Relaxed structures: Sr2FeAsO6

In Sr2FeAsO6, one Fe atom in 4 was replaced by Mn or Co. All runs used one cell of 40 atoms, in which the atoms and the lattice relaxed.

Sr2FeAsO6 (I4/m), spin-polarized, not the ground state, relaxed in PBEsol:
{"group": "I4/m", "cell": {"a": 5.424, "c": 7.711}, "sites": [["As", "2b", 0, 0, 0.5], ["Fe", "2a", 0, 0, 0], ["O", "4e", 0, 0, 0.26], ["O", "8h", 0.2223, 0.2583, 0.5], ["Sr", "4d", 0, 0.5, 0.25]]}

Mn substituting for Fe in Sr2FeAsO6 (I4/m), 1 in 4, spin-polarized, not the ground state, relaxed in PBEsol:
{"group": "I4/m", "cell": {"a": 7.63, "c": 15.555}, "sites": [["As", "4c", 0, 0.5, 0], ["As", "4e", 0, 0, 0.2507], ["Fe", "2b", 0, 0, 0.5], ["Fe", "4d", 0, 0.5, 0.25], ["Mn", "2a", 0, 0, 0], ["O", "4e", 0, 0, 0.1329], ["O", "4e", 0, 0, 0.3702], ["O", "8g", 0, 0.5, 0.1183], ["O", "8h", 0.0191, 0.7404, 0.5], ["O", "8h", 0.0214, 0.7473, 0], ["O", "16i", 0.0213, 0.2423, 0.2511], ["Sr", "16i", 0.2489, 0.2496, 0.1253]]}

Mn substituting for Fe in Sr2FeAsO6 (I4/m), 1 in 4, spin-polarized, not the ground state, relaxed in r2SCAN (doubtful):
{"group": "I4/m", "cell": {"a": 7.654, "c": 15.569}, "sites": [["As", "4c", 0, 0.5, 0], ["As", "4e", 0, 0, 0.2516], ["Fe", "2b", 0, 0, 0.5], ["Fe", "4d", 0, 0.5, 0.25], ["Mn", "2a", 0, 0, 0], ["O", "4e", 0, 0, 0.1362], ["O", "4e", 0, 0, 0.3702], ["O", "8g", 0, 0.5, 0.1176], ["O", "8h", 0.0064, 0.7391, 0.5], ["O", "8h", 0.0071, 0.7451, 0], ["O", "16i", 0.006, 0.2414, 0.2525], ["Sr", "16i", 0.2486, 0.2491, 0.1254]]}

Co substituting for Fe in Sr2FeAsO6 (I4/m), 1 in 4, spin-polarized, not the ground state, relaxed in PBEsol:
{"group": "I4/m", "cell": {"a": 7.65, "c": 15.444}, "sites": [["As", "4c", 0, 0.5, 0], ["As", "4e", 0, 0, 0.2505], ["Co", "2a", 0, 0, 0], ["Fe", "2b", 0, 0, 0.5], ["Fe", "4d", 0, 0.5, 0.25], ["O", "4e", 0, 0, 0.1318], ["O", "4e", 0, 0, 0.3704], ["O", "8g", 0, 0.5, 0.1199], ["O", "8h", 0.0176, 0.7409, 0.5], ["O", "8h", 0.0178, 0.741, 0], ["O", "16i", 0.0171, 0.2416, 0.251], ["Sr", "16i", 0.2484, 0.2487, 0.1247]]}
